Relaxed structures: TbAl2

In TbAl2, one Al atom in 16 was replaced by In or Sn. All runs used one cell of 24 atoms, in which the atoms and the lattice relaxed.

In substituting for Al in TbAl2 (Fd-3m), 1 in 16, spin-polarized, relaxed in PBEsol:
{"group": "R-3m", "cell": {"a": 11.03, "c": 13.578}, "sites": [["Al", "9d", 0, 0.5, 0.5], ["Al", "18f", 0, 0.25, 0], ["Al", "18h", 0.0839, 0.1679, 0.6709], ["In", "3b", 0, 0, 0.5], ["Tb", "6c", 0, 0, 0.124], ["Tb", "18h", 0.0023, 0.5012, 0.8752]]}

Sn substituting for Al in TbAl2 (Fd-3m), 1 in 16, spin-polarized, relaxed in PBEsol:
{"group": "R-3m", "cell": {"a": 11.02, "c": 13.619}, "sites": [["Al", "9d", 0, 0.5, 0.5], ["Al", "18f", 0, 0.2505, 0], ["Al", "18h", 0.0839, 0.1679, 0.6729], ["Sn", "3b", 0, 0, 0.5], ["Tb", "6c", 0, 0, 0.1238], ["Tb", "18h", 0.0004, 0.5002, 0.8752]]}
